Relaxed structures from a DFT study of S on Si's site in MoSi2 (P6222)

They can include metastable forms and reference structures, such as a clean host or a free molecule. Learned potentials proposed many of the starting structures, and made any amorphous part.

A periodic cell (Mo24SSi47, charge +2), relaxed in r2SCAN:
72
Lattice="0 -7.9397 -6.5772 0 -7.9397 6.5772 -9.1679 0 -6.5772" pbc="T T T"
Si -8.039 -8.604 -10.947
Mo -8.034 -9.929 -8.77
Si -5.713 -8.593 -8.768
Si -8.049 -7.278 -8.774
Mo -5.749 -5.957 -8.787
Si -8.012 -4.629 -8.78
S -9.142 -14.578 -6.586
Si -6.836 -13.179 -6.585
Si -6.865 -10.61 -6.586
Si -4.585 -9.232 -6.58
Mo -6.875 -7.941 -6.578
Mo -2.257 -7.911 -6.575
Si -9.16 -6.651 -6.579
Si -4.578 -6.635 -6.58
Si -6.883 -5.267 -6.587
Mo -9.163 -3.954 -6.572
Mo -4.582 -3.969 -6.573
Si -6.87 -2.666 -6.584
Si -5.711 -15.236 -4.393
Mo -8.046 -13.913 -4.439
Si -5.746 -12.56 -4.38
Si -8.006 -11.269 -4.394
Si -3.42 -11.257 -4.384
Mo -5.728 -9.928 -4.397
Mo -1.158 -9.914 -4.386
Si -8.033 -8.61 -4.409
Si -3.459 -8.595 -4.384
Si -5.712 -7.292 -4.395
Mo -3.434 -5.96 -4.38
Mo -8.026 -5.949 -4.408
Si -5.749 -4.622 -4.388
Si -1.176 -4.62 -4.366
Si -8.002 -3.316 -4.391
Si -3.428 -3.315 -4.384
Mo -5.739 -1.982 -4.392
Si -1.169 -7.306 -4.311
Si -8.009 -7.308 -2.278
Si -3.469 -15.235 -2.187
Mo -1.125 -13.917 -2.156
Si -3.418 -12.562 -2.195
Si -5.755 -11.26 -2.196
Si -1.174 -11.265 -2.183
Mo -8.014 -9.918 -2.2
Mo -3.443 -9.929 -2.19
Si -5.705 -8.599 -2.196
Si -1.134 -8.606 -2.172
Si -3.466 -7.293 -2.187
Mo -5.744 -5.961 -2.2
Mo -1.147 -5.947 -2.177
Si -7.992 -4.615 -2.213
Si -3.416 -4.624 -2.184
Si -5.75 -3.322 -2.193
Si -1.177 -3.318 -2.187
Mo -3.438 -1.984 -2.191
Si -2.342 -13.19 0.001
Mo 0 -11.951 0.002
Si -2.283 -10.609 0.004
Si -4.592 -9.231 0.002
Si -0.008 -9.24 -0.004
Mo -6.907 -7.915 0.005
Mo -2.292 -7.943 0.009
Si -4.575 -6.636 0
Si -2.296 -5.268 0.007
Mo -4.574 -3.972 0.007
Si -2.283 -2.667 0.006
Si -0.009 -1.357 -0.005
Mo -1.14 -9.926 2.189
Si -3.453 -8.592 2.196
Si -1.132 -7.278 2.195
Mo -3.431 -5.954 2.204
Si -1.157 -4.629 2.204
Si -1.129 -8.603 4.373

A periodic cell (Mo24SSi47), relaxed in r2SCAN:
72
Lattice="0 -7.9397 -6.5772 0 -7.9397 6.5772 -9.1679 0 -6.5772" pbc="T T T"
Si -8.064 -8.554 -10.964
Mo -8.011 -9.897 -8.802
Si -5.712 -8.584 -8.769
Si -8.053 -7.283 -8.761
Mo -5.707 -5.94 -8.755
Si -7.981 -4.616 -8.761
Si -6.901 -13.177 -6.566
Mo -4.59 -11.902 -6.572
Si -6.871 -10.589 -6.581
Si -4.586 -9.223 -6.579
Mo -6.872 -7.926 -6.577
Mo -2.259 -7.933 -6.592
Si -9.162 -6.645 -6.576
Si -4.564 -6.625 -6.57
Si -6.879 -5.26 -6.582
Mo -9.165 -3.971 -6.573
Si -6.87 -2.662 -6.58
Si -5.718 -15.212 -4.366
Si -5.749 -12.543 -4.374
Si -7.998 -11.255 -4.381
Si -3.422 -11.244 -4.386
Mo -5.721 -9.899 -4.386
Mo -1.16 -9.93 -4.397
Si -8.047 -8.603 -4.42
Si -3.441 -8.578 -4.388
Si -5.709 -7.28 -4.39
Mo -8.024 -5.945 -4.4
Mo -3.43 -5.939 -4.384
Si -5.748 -4.602 -4.385
Si -1.137 -4.646 -4.39
Si -8.002 -3.306 -4.388
Si -3.416 -3.309 -4.381
Mo -5.736 -1.964 -4.402
Mo -7.996 -13.853 -4.305
Si -1.121 -7.273 -4.336
Si -8.009 -7.315 -2.28
Si -3.472 -15.225 -2.185
Mo -1.139 -13.905 -2.166
Si -3.415 -12.555 -2.187
Si -5.749 -11.243 -2.194
Si -1.179 -11.236 -2.192
Mo -8.02 -9.913 -2.196
Mo -3.449 -9.912 -2.19
Si -5.703 -8.584 -2.192
Si -1.129 -8.584 -2.188
Si -3.467 -7.275 -2.189
Mo -5.744 -5.947 -2.202
Mo -1.169 -5.945 -2.164
Si -7.996 -4.596 -2.191
Si -3.421 -4.616 -2.184
Si -5.76 -3.304 -2.192
Si -1.179 -3.334 -2.199
Mo -3.447 -1.98 -2.187
S -0.028 -14.722 -0.16
Si -2.302 -13.155 0.013
Mo -4.581 -11.89 0.014
Mo -0.009 -11.832 -0.011
Si -2.287 -10.586 0.004
Si -0.011 -9.262 -0.018
Si -4.595 -9.219 0.005
Mo -6.92 -7.905 0.003
Mo -2.294 -7.938 0.011
Si -4.591 -6.623 0.003
Si -2.306 -5.265 0.009
Si -2.288 -2.673 -0.005
Si -0.015 -1.364 -0.001
Mo -1.15 -9.912 2.202
Si -3.457 -8.582 2.197
Si -1.133 -7.28 2.192
Mo -3.434 -5.949 2.195
Si -1.154 -4.62 2.199
Si -1.121 -8.618 4.365

A periodic cell (Mo24SSi47, charge -2), relaxed in r2SCAN:
72
Lattice="0 -7.9397 -6.5772 0 -7.9397 6.5772 -9.1679 0 -6.5772" pbc="T T T"
Si -8.062 -8.544 -11.001
Mo -8.033 -9.925 -8.799
Si -5.714 -8.583 -8.78
Si -8.068 -7.304 -8.758
Si -7.987 -4.614 -8.753
Mo -5.71 -5.947 -8.742
Si -6.89 -13.227 -6.556
Mo -4.602 -11.904 -6.577
Si -6.875 -10.605 -6.581
Si -4.601 -9.227 -6.586
Mo -6.88 -7.95 -6.583
Mo -2.287 -7.901 -6.608
Si -9.166 -6.659 -6.574
Si -4.572 -6.637 -6.576
Si -6.884 -5.263 -6.581
Mo -4.59 -3.951 -6.552
Si -6.864 -2.666 -6.584
Si -9.162 -1.312 -6.584
Mo -9.152 -11.882 -6.492
Si -5.745 -15.206 -4.385
Si -5.75 -12.556 -4.369
Si -7.989 -11.261 -4.367
Si -3.432 -11.249 -4.388
Mo -5.72 -9.91 -4.386
Mo -1.164 -9.928 -4.401
Si -8.04 -8.597 -4.385
Si -3.44 -8.592 -4.39
Si -5.717 -7.284 -4.385
Mo -8.015 -5.965 -4.42
Mo -3.435 -5.951 -4.379
Si -5.763 -4.61 -4.38
Si -8.006 -3.313 -4.389
Si -3.431 -3.315 -4.374
Mo -5.734 -1.974 -4.37
Mo -8.012 -13.856 -4.258
Si -1.13 -7.273 -4.328
Si -1.161 -4.644 -4.335
Mo -1.16 -13.957 -2.317
Si -3.486 -15.228 -2.224
Si -3.421 -12.56 -2.195
Si -5.753 -11.251 -2.188
Si -1.162 -11.274 -2.181
Mo -8.034 -9.958 -2.209
Mo -3.441 -9.929 -2.188
Si -5.706 -8.598 -2.195
Si -1.137 -8.607 -2.186
Si -8.054 -7.312 -2.216
Si -3.47 -7.287 -2.181
Mo -5.736 -5.941 -2.208
Si -8.024 -4.615 -2.185
Si -3.432 -4.619 -2.182
Si -5.778 -3.319 -2.187
Si -1.174 -3.324 -2.187
Mo -3.443 -1.981 -2.182
Mo -1.182 -5.953 -2.141
S -0.246 -14.42 -0.157
Si -2.327 -13.176 0.001
Si -2.29 -10.603 0.004
Si -4.617 -9.229 -0.001
Si -0.008 -9.248 -0.009
Mo -6.817 -7.97 -0.045
Mo -2.297 -7.956 0.007
Si -4.596 -6.638 0.001
Si -2.315 -5.265 0.003
Mo -0.005 -3.964 0.011
Si -2.292 -2.669 -0.001
Mo -1.166 -9.932 2.189
Si -3.469 -8.588 2.185
Si -1.139 -7.318 2.171
Mo -3.469 -5.93 2.172
Si -1.183 -4.609 2.173
Si -1.104 -8.62 4.367

A periodic cell (Mo24SSi47, charge -4), relaxed in r2SCAN:
72
Lattice="0 -7.9397 -6.5772 0 -7.9397 6.5772 -9.1679 0 -6.5772" pbc="T T T"
Si -8.033 -8.552 -11.019
Mo -8.009 -9.934 -8.797
Si -5.696 -8.596 -8.778
Si -8.05 -7.316 -8.765
Si -7.981 -4.621 -8.756
Mo -5.699 -5.957 -8.75
Si -6.898 -13.22 -6.569
Si -6.843 -10.607 -6.575
Si -9.159 -9.237 -6.596
Si -4.561 -9.244 -6.588
Mo -6.869 -7.95 -6.584
Mo -2.354 -7.985 -6.55
Si -9.15 -6.654 -6.584
Si -4.565 -6.648 -6.582
Si -6.869 -5.271 -6.587
Mo -4.589 -3.965 -6.569
Si -6.853 -2.677 -6.595
Mo -9.076 -11.856 -6.439
Si -5.744 -15.218 -4.404
Si -5.731 -12.569 -4.381
Si -7.955 -11.255 -4.355
Si -3.418 -11.26 -4.393
Mo -1.133 -9.956 -4.397
Mo -5.714 -9.913 -4.376
Si -8.027 -8.607 -4.387
Si -3.433 -8.594 -4.381
Si -5.709 -7.288 -4.388
Si -1.083 -7.281 -4.413
Mo -7.98 -5.98 -4.421
Mo -3.418 -5.95 -4.388
Si -5.743 -4.623 -4.386
Si -7.996 -3.322 -4.399
Si -3.413 -3.33 -4.392
Mo -5.728 -1.987 -4.373
Mo -7.981 -13.866 -4.255
Si -1.145 -4.648 -4.341
Mo -1.189 -13.974 -2.402
Si -3.477 -15.245 -2.216
Si -3.401 -12.579 -2.204
Si -5.738 -11.262 -2.194
Si -1.141 -11.302 -2.186
Mo -8.037 -9.967 -2.218
Mo -3.424 -9.934 -2.201
Si -5.685 -8.602 -2.205
Si -1.117 -8.604 -2.22
Si -8.06 -7.33 -2.22
Si -3.458 -7.297 -2.198
Mo -5.726 -5.953 -2.204
Mo -1.16 -5.966 -2.165
Si -8.034 -4.619 -2.193
Si -3.422 -4.63 -2.198
Si -5.763 -3.327 -2.195
Si -1.163 -3.321 -2.198
Mo -3.438 -2.01 -2.217
S -0.109 -14.221 -0.279
Mo -6.793 -8.007 -0.076
Si -2.283 -13.214 -0.024
Si -2.266 -10.631 -0.009
Si -4.606 -9.252 -0.015
Mo -2.281 -7.961 -0.014
Si -4.584 -6.654 -0.013
Si -2.304 -5.267 -0.017
Mo -4.569 -3.957 0
Mo 0.001 -3.977 -0.004
Si -2.289 -2.678 -0.012
Si -0.003 -1.29 -0.004
Si -1.125 -7.346 2.144
Mo -3.479 -5.945 2.146
Mo -1.166 -9.923 2.179
Si -3.46 -8.597 2.175
Si -1.173 -4.628 2.155
Si -1.117 -8.615 4.392

A periodic cell (Mo24SSi47, charge -3, atomic moments summing to 0.8 μB), relaxed in r2SCAN:
72
Lattice="0 -7.9397 -6.5772 0 -7.9397 6.5772 -9.1679 0 -6.5772" pbc="T T T"
Si -8.062 -8.541 -11.008
Mo -8.035 -9.929 -8.798
Si -5.715 -8.584 -8.776
Si -8.069 -7.306 -8.759
Si -7.994 -4.613 -8.751
Mo -5.714 -5.945 -8.742
Si -6.909 -13.218 -6.561
Mo -4.597 -11.891 -6.574
Si -6.873 -10.603 -6.574
Si -4.595 -9.226 -6.584
Mo -6.884 -7.946 -6.583
Mo -2.318 -7.916 -6.581
Si -4.579 -6.632 -6.577
Si -6.886 -5.26 -6.58
Mo -4.606 -3.949 -6.56
Si -6.868 -2.664 -6.586
Mo -9.123 -11.868 -6.453
Si -5.751 -15.207 -4.389
Si -5.751 -12.557 -4.374
Si -7.982 -11.254 -4.358
Si -3.436 -11.245 -4.386
Mo -5.727 -9.904 -4.38
Mo -1.161 -9.928 -4.403
Si -8.041 -8.597 -4.381
Si -3.443 -8.585 -4.387
Si -5.725 -7.278 -4.384
Si -1.119 -7.27 -4.352
Mo -8.003 -5.969 -4.42
Mo -3.438 -5.943 -4.377
Si -5.763 -4.613 -4.378
Si -8.009 -3.316 -4.39
Si -3.435 -3.314 -4.379
Mo -5.739 -1.976 -4.366
Mo -8.004 -13.86 -4.254
Si -1.164 -4.638 -4.329
Mo -1.186 -13.963 -2.377
Si -3.494 -15.229 -2.224
Si -3.418 -12.56 -2.199
Si -1.163 -11.283 -2.183
Si -5.755 -11.25 -2.189
Mo -8.043 -9.957 -2.21
Mo -3.442 -9.922 -2.194
Si -5.705 -8.591 -2.199
Si -1.138 -8.605 -2.195
Si -8.074 -7.317 -2.21
Si -3.474 -7.286 -2.186
Mo -5.741 -5.944 -2.202
Si -8.048 -4.619 -2.181
Si -3.438 -4.617 -2.185
Si -5.785 -3.32 -2.186
Si -1.179 -3.314 -2.188
Mo -3.451 -1.986 -2.187
Mo -1.18 -5.953 -2.147
S -0.246 -14.318 -0.217
Mo -6.816 -7.982 -0.052
Si -2.326 -13.179 -0.003
Si -2.289 -10.608 -0.001
Si -4.622 -9.234 -0.005
Si -0.007 -9.243 -0.007
Mo -2.3 -7.954 0
Si 0 -6.651 0.001
Si -4.601 -6.638 -0.004
Si -2.321 -5.257 -0.004
Mo -0.013 -3.964 0.006
Si -2.299 -2.669 -0.001
Si -0.004 -1.292 -0.007
Mo -1.18 -9.922 2.191
Si -3.473 -8.588 2.184
Si -1.138 -7.331 2.155
Mo -3.485 -5.929 2.157
Si -1.191 -4.609 2.164
Si -1.118 -8.613 4.378

A periodic cell (Mo24SSi47, charge -1, atomic moments summing to 0.8 μB), relaxed in r2SCAN:
72
Lattice="0 -7.9397 -6.5772 0 -7.9397 6.5772 -9.1679 0 -6.5772" pbc="T T T"
Si -8.054 -8.552 -10.988
Mo -8.015 -9.903 -8.806
Si -5.712 -8.581 -8.78
Si -8.06 -7.287 -8.767
Mo -5.708 -5.942 -8.76
Si -7.985 -4.609 -8.765
Si -6.892 -13.207 -6.568
Mo -4.592 -11.906 -6.578
Si -6.87 -10.601 -6.589
Si -4.591 -9.222 -6.588
Mo -6.874 -7.931 -6.586
Mo -2.272 -7.928 -6.613
Si -9.163 -6.651 -6.582
Si -4.567 -6.628 -6.578
Si -6.881 -5.258 -6.589
Mo -9.167 -3.965 -6.578
Si -6.865 -2.658 -6.592
Si -5.732 -15.205 -4.382
Si -5.753 -12.546 -4.38
Si -8.001 -11.258 -4.388
Si -3.422 -11.244 -4.395
Mo -5.72 -9.905 -4.395
Mo -1.153 -9.93 -4.408
Si -8.047 -8.597 -4.415
Si -3.439 -8.579 -4.399
Si -5.707 -7.283 -4.395
Mo -8.022 -5.949 -4.412
Mo -3.43 -5.935 -4.389
Si -5.753 -4.599 -4.392
Si -1.145 -4.643 -4.385
Si -7.999 -3.303 -4.397
Si -3.417 -3.31 -4.387
Mo -5.734 -1.969 -4.39
Mo -8.015 -13.845 -4.287
Si -1.124 -7.267 -4.344
Si -8.016 -7.308 -2.26
Si -3.479 -15.224 -2.202
Mo -1.145 -13.908 -2.198
Si -3.419 -12.552 -2.197
Si -5.755 -11.243 -2.201
Si -1.172 -11.242 -2.202
Mo -8.034 -9.929 -2.213
Mo -3.443 -9.916 -2.2
Si -5.701 -8.592 -2.204
Si -1.129 -8.591 -2.199
Si -3.463 -7.277 -2.192
Mo -5.731 -5.943 -2.215
Mo -1.177 -5.949 -2.161
Si -7.991 -4.604 -2.199
Si -3.422 -4.618 -2.192
Si -5.758 -3.309 -2.197
Si -1.176 -3.328 -2.203
Mo -3.445 -1.979 -2.193
S -0.1 -14.655 -0.141
Si -2.307 -13.164 0.001
Mo -4.588 -11.888 0.008
Mo -0.004 -11.858 -0.012
Si -2.287 -10.591 -0.006
Si -0.01 -9.258 -0.023
Si -4.602 -9.215 -0.005
Mo -6.85 -7.932 -0.038
Mo -2.287 -7.946 0.003
Si -4.587 -6.63 -0.001
Si -2.306 -5.263 0.001
Si -2.287 -2.67 -0.012
Si -0.003 -1.338 -0.012
Mo -1.153 -9.917 2.188
Si -3.462 -8.581 2.185
Si -1.133 -7.284 2.186
Mo -3.434 -5.939 2.189
Si -1.157 -4.615 2.184
Si -1.119 -8.617 4.361

A periodic cell (Mo24SSi47, charge +1, atomic moments summing to 0.8 μB), relaxed in r2SCAN:
72
Lattice="0 -7.9397 -6.5772 0 -7.9397 6.5772 -9.1679 0 -6.5772" pbc="T T T"
Si -8.053 -8.596 -10.958
Mo -8.027 -9.926 -8.771
Si -5.714 -8.594 -8.767
Si -8.051 -7.284 -8.774
Mo -5.742 -5.957 -8.779
Si -8.009 -4.633 -8.779
S -9.133 -14.56 -6.603
Si -6.842 -13.186 -6.587
Si -6.864 -10.61 -6.585
Si -4.583 -9.226 -6.579
Mo -6.875 -7.94 -6.578
Mo -2.279 -7.921 -6.575
Si -9.162 -6.652 -6.579
Si -4.578 -6.634 -6.579
Si -6.885 -5.268 -6.589
Mo -4.584 -3.968 -6.57
Si -6.872 -2.668 -6.586
Si -5.707 -15.235 -4.383
Mo -8.027 -13.901 -4.4
Si -5.748 -12.558 -4.379
Si -8.002 -11.271 -4.393
Si -3.419 -11.256 -4.385
Mo -5.726 -9.925 -4.394
Mo -1.154 -9.93 -4.385
Si -8.037 -8.607 -4.406
Si -3.454 -8.594 -4.383
Si -5.712 -7.294 -4.393
Mo -8.023 -5.952 -4.409
Mo -3.437 -5.954 -4.378
Si -5.751 -4.617 -4.389
Si -1.171 -4.629 -4.37
Si -8.005 -3.315 -4.391
Si -3.426 -3.315 -4.38
Mo -5.738 -1.978 -4.394
Si -1.158 -7.304 -4.325
Si -8.014 -7.309 -2.269
Si -3.471 -15.235 -2.19
Mo -1.133 -13.909 -2.173
Si -3.417 -12.561 -2.195
Si -5.756 -11.259 -2.196
Si -1.176 -11.264 -2.185
Mo -8.023 -9.927 -2.204
Mo -3.446 -9.928 -2.187
Si -5.708 -8.6 -2.195
Si -1.131 -8.604 -2.179
Si -3.466 -7.293 -2.189
Mo -5.736 -5.959 -2.204
Mo -1.155 -5.952 -2.175
Si -7.99 -4.618 -2.213
Si -3.414 -4.623 -2.184
Si -5.751 -3.321 -2.194
Si -1.176 -3.32 -2.189
Mo -3.44 -1.984 -2.19
Si -2.336 -13.195 0.004
Mo -0.001 -11.944 -0.003
Si -2.284 -10.612 0.004
Si -4.594 -9.231 0.002
Si -0.009 -9.241 -0.007
Mo -6.899 -7.918 0.004
Mo -2.291 -7.942 0.01
Si -4.575 -6.635 0
Si -2.298 -5.27 0.008
Mo -4.577 -3.973 0.006
Mo 0.001 -3.962 0.005
Si -2.284 -2.669 0.004
Si -0.013 -1.348 0.001
Mo -1.142 -9.926 2.186
Si -3.452 -8.592 2.196
Si -1.129 -7.284 2.196
Mo -3.433 -5.955 2.201
Si -1.157 -4.631 2.201
Si -1.117 -8.601 4.384

A periodic cell (Mo24SSi47), relaxed in r2SCAN:
72
Lattice="0 -7.9397 -6.5772 0 -7.9397 6.5772 -9.1679 0 -6.5772" pbc="T T T"
Si -8.067 -8.567 -10.961
Mo -8.012 -9.914 -8.775
Si -5.708 -8.591 -8.758
Si -8.053 -7.291 -8.755
Mo -5.711 -5.949 -8.751
Si -7.984 -4.625 -8.756
S -9.167 -14.592 -6.703
Si -6.867 -13.193 -6.562
Mo -4.581 -11.911 -6.564
Si -6.863 -10.608 -6.573
Si -4.576 -9.223 -6.569
Mo -6.869 -7.937 -6.572
Mo -2.28 -7.93 -6.57
Si -9.159 -6.651 -6.569
Si -4.567 -6.632 -6.565
Si -6.877 -5.267 -6.577
Mo -9.164 -3.971 -6.566
Mo -4.582 -3.96 -6.555
Si -6.87 -2.667 -6.575
Si -5.709 -15.224 -4.358
Si -5.742 -12.551 -4.364
Si -7.997 -11.269 -4.375
Si -3.416 -11.251 -4.378
Mo -5.718 -9.912 -4.383
Mo -1.151 -9.945 -4.38
Si -8.037 -8.61 -4.408
Si -3.439 -8.587 -4.375
Si -5.706 -7.29 -4.383
Mo -8.018 -5.953 -4.396
Mo -3.432 -5.944 -4.373
Si -1.146 -4.651 -4.37
Si -5.746 -4.609 -4.378
Si -8.004 -3.308 -4.382
Si -3.416 -3.316 -4.371
Mo -5.734 -1.968 -4.388
Mo -7.995 -13.868 -4.307
Si -1.124 -7.285 -4.335
Si -8.007 -7.317 -2.261
Si -3.466 -15.232 -2.179
Mo -1.134 -13.913 -2.176
Si -3.414 -12.562 -2.183
Si -5.75 -11.251 -2.185
Si -1.174 -11.253 -2.184
Mo -8.021 -9.92 -2.195
Mo -3.444 -9.922 -2.177
Si -5.701 -8.595 -2.185
Si -1.127 -8.595 -2.182
Si -3.46 -7.286 -2.18
Mo -5.731 -5.956 -2.197
Mo -1.165 -5.955 -2.156
Si -7.974 -4.604 -2.2
Si -3.413 -4.623 -2.177
Si -5.75 -3.313 -2.185
Si -1.172 -3.332 -2.187
Mo -3.436 -1.984 -2.184
Si -2.32 -13.183 0.018
Mo -0.003 -11.912 -0.009
Si -2.284 -10.61 0.013
Si -0.008 -9.253 -0.01
Si -4.594 -9.228 0.013
Mo -6.902 -7.913 0.011
Mo -2.288 -7.946 0.023
Si -4.58 -6.633 0.011
Si -2.3 -5.271 0.017
Si -2.281 -2.675 0.007
Si -0.011 -1.348 0.018
Mo -1.136 -9.93 2.196
Si -3.455 -8.589 2.204
Si -1.123 -7.291 2.2
Mo -3.431 -5.955 2.204
Si -1.15 -4.626 2.206
Si -1.11 -8.614 4.39

A periodic cell (Mo24SSi47, charge -1, atomic moments summing to 0.8 μB), relaxed in r2SCAN:
72
Lattice="0 -7.9397 -6.5772 0 -7.9397 6.5772 -9.1679 0 -6.5772" pbc="T T T"
Si -8.05 -8.58 -10.999
Mo -8.019 -9.945 -8.784
Si -5.703 -8.607 -8.779
Si -8.054 -7.32 -8.772
Mo -5.71 -5.974 -8.767
Si -7.985 -4.643 -8.771
Si -6.866 -13.257 -6.575
Si -6.859 -10.643 -6.59
Si -4.581 -9.25 -6.59
Mo -6.866 -7.964 -6.591
Mo -2.277 -7.935 -6.602
Si -9.154 -6.673 -6.584
Si -4.566 -6.659 -6.584
Si -6.876 -5.289 -6.592
Mo -9.159 -3.988 -6.575
Mo -4.586 -3.976 -6.569
Si -6.858 -2.69 -6.594
Si -9.159 -1.34 -6.583
Si -5.718 -15.242 -4.388
Si -5.745 -12.579 -4.383
Si -7.992 -11.292 -4.392
Si -3.414 -11.273 -4.399
Mo -1.143 -9.96 -4.403
Mo -5.716 -9.938 -4.4
Si -8.03 -8.619 -4.404
Si -3.434 -8.611 -4.397
Si -5.702 -7.312 -4.397
Mo -8.009 -5.981 -4.414
Mo -3.424 -5.969 -4.391
Si -1.152 -4.665 -4.364
Si -5.746 -4.632 -4.393
Si -7.994 -3.329 -4.398
Si -3.415 -3.341 -4.386
Mo -5.726 -1.999 -4.38
Mo -8.01 -13.884 -4.299
Si -1.124 -7.307 -4.34
Si -3.464 -15.252 -2.212
Mo -1.138 -13.942 -2.238
Si -3.42 -12.582 -2.205
Si -5.753 -11.276 -2.202
Si -1.165 -11.279 -2.205
Mo -8.034 -9.969 -2.217
Mo -3.434 -9.952 -2.199
Si -5.692 -8.623 -2.207
Si -1.124 -8.627 -2.196
Si -8.022 -7.336 -2.231
Si -3.455 -7.314 -2.189
Mo -5.717 -5.973 -2.217
Mo -1.167 -5.979 -2.162
Si -7.974 -4.641 -2.215
Si -3.413 -4.647 -2.191
Si -5.753 -3.343 -2.198
Si -1.161 -3.347 -2.198
Mo -3.426 -2.004 -2.197
S -0.139 -14.508 -0.113
Si -2.327 -13.205 -0.011
Mo 0 -11.959 -0.006
Si -2.282 -10.633 -0.008
Si -4.599 -9.254 -0.009
Si 0 -9.259 -0.019
Mo -6.816 -7.985 -0.038
Mo -2.28 -7.974 0.004
Si -4.572 -6.664 -0.003
Si -2.297 -5.292 -0.002
Mo -4.582 -3.995 -0.006
Si -2.275 -2.695 -0.009
Mo -1.139 -9.958 2.166
Si -3.455 -8.611 2.179
Si -1.121 -7.32 2.179
Mo -3.434 -5.965 2.181
Si -1.154 -4.64 2.176
Si -1.106 -8.635 4.369

A periodic cell (Mo24SSi47, charge -2), relaxed in r2SCAN:
72
Lattice="0 -7.9397 -6.5772 0 -7.9397 6.5772 -9.1679 0 -6.5772" pbc="T T T"
Si -8.035 -8.545 -10.988
Mo -8.014 -9.915 -8.793
Si -5.707 -8.582 -8.772
Si -8.061 -7.298 -8.745
Mo -5.702 -5.952 -8.736
Si -7.981 -4.605 -8.741
Mo -9.16 -11.871 -6.559
Mo -4.589 -11.912 -6.562
Si -6.865 -10.613 -6.574
Si -9.166 -9.264 -6.582
Si -4.591 -9.234 -6.577
Mo -6.87 -7.943 -6.573
Mo -2.279 -7.94 -6.62
Si -9.157 -6.662 -6.56
Si -4.56 -6.643 -6.564
Si -6.874 -5.265 -6.57
Mo -9.161 -3.961 -6.558
Si -6.849 -2.662 -6.579
Si -9.15 -1.312 -6.576
Si -6.887 -13.242 -6.546
Mo -4.584 -3.951 -6.548
Si -5.745 -15.2 -4.382
Si -5.747 -12.558 -4.361
Si -7.995 -11.265 -4.368
Si -3.417 -11.252 -4.38
Mo -5.714 -9.916 -4.378
Mo -1.144 -9.928 -4.399
Si -8.037 -8.597 -4.384
Si -3.432 -8.588 -4.39
Si -5.698 -7.29 -4.376
Mo -8.011 -5.962 -4.399
Mo -3.418 -5.942 -4.371
Si -5.75 -4.604 -4.373
Si -1.142 -4.65 -4.353
Si -7.989 -3.308 -4.383
Si -3.409 -3.321 -4.371
Mo -5.725 -1.978 -4.361
Si -1.123 -7.268 -4.326
Mo -8.021 -13.848 -4.242
Si -3.48 -15.231 -2.2
Mo -1.142 -13.921 -2.22
Si -3.417 -12.56 -2.18
Si -5.751 -11.252 -2.183
Si -1.157 -11.253 -2.189
Mo -8.038 -9.95 -2.201
Mo -3.429 -9.929 -2.188
Si -5.687 -8.605 -2.193
Si -1.122 -8.604 -2.183
Si -8.021 -7.309 -2.207
Si -3.453 -7.286 -2.173
Mo -5.716 -5.944 -2.204
Si -7.985 -4.615 -2.179
Si -3.422 -4.626 -2.176
Si -5.753 -3.317 -2.181
Si -1.166 -3.331 -2.185
Mo -3.442 -1.989 -2.18
Mo -1.176 -5.956 -2.131
S -0.196 -14.583 -0.106
Mo -6.783 -7.966 -0.053
Si -2.299 -13.18 0.013
Si -2.28 -10.598 0.007
Si -4.596 -9.225 0.005
Mo -2.275 -7.959 0.017
Si -4.576 -6.643 0.017
Si -2.301 -5.264 0.015
Si -2.281 -2.67 0.001
Mo -1.147 -9.928 2.201
Si -3.461 -8.588 2.194
Si -1.127 -7.301 2.2
Mo -3.433 -5.935 2.2
Si -1.156 -4.614 2.191
Si -1.108 -8.626 4.379

A periodic cell (Mo24SSi47, charge -4), relaxed in r2SCAN:
72
Lattice="0 -7.9397 -6.5772 0 -7.9397 6.5772 -9.1679 0 -6.5772" pbc="T T T"
Si -8.002 -8.576 -10.946
Mo -8.023 -5.985 -10.604
Mo -7.997 -9.929 -8.774
Si -5.704 -8.573 -8.768
Si -8.066 -7.359 -8.665
Mo -5.696 -5.939 -8.699
Si -7.996 -4.576 -8.668
Si -6.817 -13.19 -6.627
Mo -4.593 -11.905 -6.57
Si -6.88 -10.616 -6.572
Si -4.568 -9.233 -6.581
Mo -6.873 -7.96 -6.552
Si -4.545 -6.645 -6.571
Si -6.865 -5.265 -6.556
Mo -4.569 -3.954 -6.553
Si -6.848 -2.655 -6.591
Mo -2.34 -7.975 -6.543
S -8.722 -14.244 -6.284
Si -5.799 -15.203 -4.411
Si -5.791 -12.596 -4.368
Si -8.054 -11.314 -4.381
Si -3.442 -11.265 -4.385
Mo -5.736 -9.928 -4.391
Mo -1.141 -9.948 -4.377
Si -8.044 -8.608 -4.373
Si -3.45 -8.592 -4.382
Si -5.701 -7.296 -4.393
Si -1.101 -7.282 -4.36
Mo -8.006 -5.959 -4.422
Mo -3.418 -5.944 -4.395
Si -5.735 -4.605 -4.385
Si -1.094 -4.637 -4.381
Si -7.996 -3.302 -4.39
Si -3.382 -3.33 -4.382
Mo -5.729 -1.977 -4.374
Mo -1.192 -13.874 -2.313
Si -7.998 -4.641 -2.256
Si -3.446 -15.211 -2.192
Si -3.435 -12.572 -2.187
Si -5.755 -11.258 -2.196
Si -1.205 -11.255 -2.222
Mo -8.054 -9.955 -2.215
Mo -3.455 -9.924 -2.211
Si -5.707 -8.613 -2.229
Si -1.133 -8.602 -2.193
Si -8.089 -7.285 -2.223
Si -3.451 -7.281 -2.187
Mo -5.7 -5.946 -2.232
Si -3.419 -4.631 -2.191
Si -5.744 -3.308 -2.197
Si -1.17 -3.32 -2.184
Mo -3.441 -1.988 -2.199
Mo -1.205 -5.974 -2.109
Mo -0.035 -11.864 -0.162
Mo -6.814 -7.994 -0.153
Si -2.241 -13.234 -0.02
Si -2.289 -10.603 -0.014
Si -4.604 -9.255 -0.012
Si -0.016 -9.259 -0.001
Mo -2.302 -7.969 0.027
Si -4.595 -6.667 -0.005
Si -0.012 -6.657 0.027
Si -2.323 -5.258 0.011
Mo -0.01 -3.956 0.034
Si -2.288 -2.66 -0.003
Si -0.009 -1.279 0.014
Mo -1.152 -9.933 2.203
Si -3.489 -8.584 2.2
Si -1.132 -7.324 2.194
Mo -3.475 -5.949 2.16
Si -1.195 -4.617 2.184
Si -1.101 -8.552 4.445
